Relaxed structures: Hf2Pd3Ag

Films of Hf2Pd3Ag with (110) faces were cut to different thicknesses. Each has the bulk's composition, and bare surfaces. The in-plane lattice was held at the bulk's, and all atoms relaxed.

The (110) surface of Hf2Pd3Ag (P4mm), 4.8 Å film, relaxed in r2SCAN:
12
Lattice="8.6932 0 0 0 4.8721 0 0 0 15.4215" pbc="T T F"
Ag 7.137 0 6.386
Hf 4.175 0 6.549
Pd 1.215 0 6.557
Pd 2.845 2.436 6.611
Hf 8.687 2.436 6.574
Pd 5.644 2.436 6.692
Pd 5.644 0 8.729
Pd 2.845 0 8.811
Hf 8.687 0 8.847
Pd 1.215 2.436 8.864
Hf 4.175 2.436 8.872
Ag 7.137 2.436 9.035

The (110) surface of Hf2Pd3Ag (P4mm), 4.8 Å film, relaxed in PBEsol:
12
Lattice="8.6184 0 0 0 4.8429 0 0 0 15.4215" pbc="T T F"
Ag 7.079 0 6.39
Hf 4.142 0 6.538
Pd 1.21 0 6.565
Pd 2.818 2.421 6.629
Hf 8.6 2.421 6.575
Pd 5.6 2.421 6.71
Pd 5.6 0 8.711
Pd 2.818 0 8.793
Hf 8.6 0 8.846
Pd 1.21 2.421 8.857
Hf 4.142 2.421 8.883
Ag 7.079 2.421 9.031

The (110) surface of Hf2Pd3Ag (P4mm), 7.3 Å film, relaxed in r2SCAN:
18
Lattice="8.6932 0 0 0 4.8721 0 0 0 17.843" pbc="T T F"
Ag 7.121 0 6.443
Hf 0.016 2.436 6.513
Pd 1.251 0 6.587
Hf 4.172 0 6.579
Pd 2.813 2.436 6.604
Pd 5.641 2.436 6.624
Pd 2.849 0 8.921
Pd 5.644 0 8.921
Hf 8.669 0 8.921
Pd 1.213 2.436 8.921
Hf 4.192 2.436 8.921
Ag 7.132 2.436 8.921
Pd 2.813 2.436 11.239
Pd 5.641 2.436 11.219
Pd 1.251 0 11.256
Hf 4.172 0 11.264
Hf 0.016 2.436 11.33
Ag 7.121 0 11.4

The (110) surface of Hf2Pd3Ag (P4mm), 7.3 Å film, relaxed in PBEsol:
18
Lattice="8.6184 0 0 0 4.8429 0 0 0 17.843" pbc="T T F"
Ag 7.059 0 6.466
Hf 0.004 2.421 6.52
Pd 1.249 0 6.601
Hf 4.138 0 6.581
Pd 2.784 2.421 6.621
Pd 5.598 2.421 6.638
Pd 2.823 0 8.921
Pd 5.595 0 8.921
Hf 8.587 0 8.921
Pd 1.206 2.421 8.921
Hf 4.157 2.421 8.921
Ag 7.074 2.421 8.921
Pd 1.249 0 11.242
Pd 2.784 2.421 11.222
Pd 5.598 2.421 11.205
Hf 4.138 0 11.261
Hf 0.004 2.421 11.323
Ag 7.059 0 11.377

The (110) surface of Hf2Pd3Ag (P4mm), 9.7 Å film, relaxed in r2SCAN:
24
Lattice="8.6932 0 0 0 4.8721 0 0 0 20.2644" pbc="T T F"
Ag 7.123 0 6.389
Pd 1.252 0 6.525
Hf 0.007 2.436 6.521
Hf 4.176 0 6.561
Pd 2.814 2.436 6.635
Pd 5.654 2.436 6.656
Pd 5.642 0 8.837
Pd 2.831 0 8.888
Hf 8.678 0 8.856
Pd 1.228 2.436 8.948
Hf 4.193 2.436 8.949
Ag 7.116 2.436 8.985
Pd 1.228 0 11.316
Hf 4.193 0 11.316
Ag 7.116 0 11.279
Pd 2.831 2.436 11.376
Pd 5.642 2.436 11.427
Hf 8.678 2.436 11.409
Pd 2.814 0 13.63
Pd 5.654 0 13.609
Hf 0.007 0 13.744
Pd 1.252 2.436 13.74
Hf 4.176 2.436 13.703
Ag 7.123 2.436 13.875

The (110) surface of Hf2Pd3Ag (P4mm), 9.7 Å film, relaxed in PBEsol:
24
Lattice="8.6184 0 0 0 4.8429 0 0 0 20.2644" pbc="T T F"
Ag 7.062 0 6.408
Pd 1.249 0 6.539
Hf 8.614 2.421 6.541
Hf 4.141 0 6.562
Pd 2.783 2.421 6.667
Pd 5.612 2.421 6.686
Pd 5.596 0 8.828
Pd 2.804 0 8.879
Hf 8.597 0 8.856
Pd 1.223 2.421 8.968
Hf 4.158 2.421 8.964
Ag 7.056 2.421 9.004
Pd 1.223 0 11.297
Hf 4.158 0 11.3
Ag 7.056 0 11.26
Pd 2.804 2.421 11.386
Pd 5.596 2.421 11.437
Hf 8.597 2.421 11.409
Pd 2.783 0 13.598
Pd 5.612 0 13.578
Hf 8.614 0 13.724
Pd 1.249 2.421 13.726
Hf 4.141 2.421 13.702
Ag 7.062 2.421 13.857
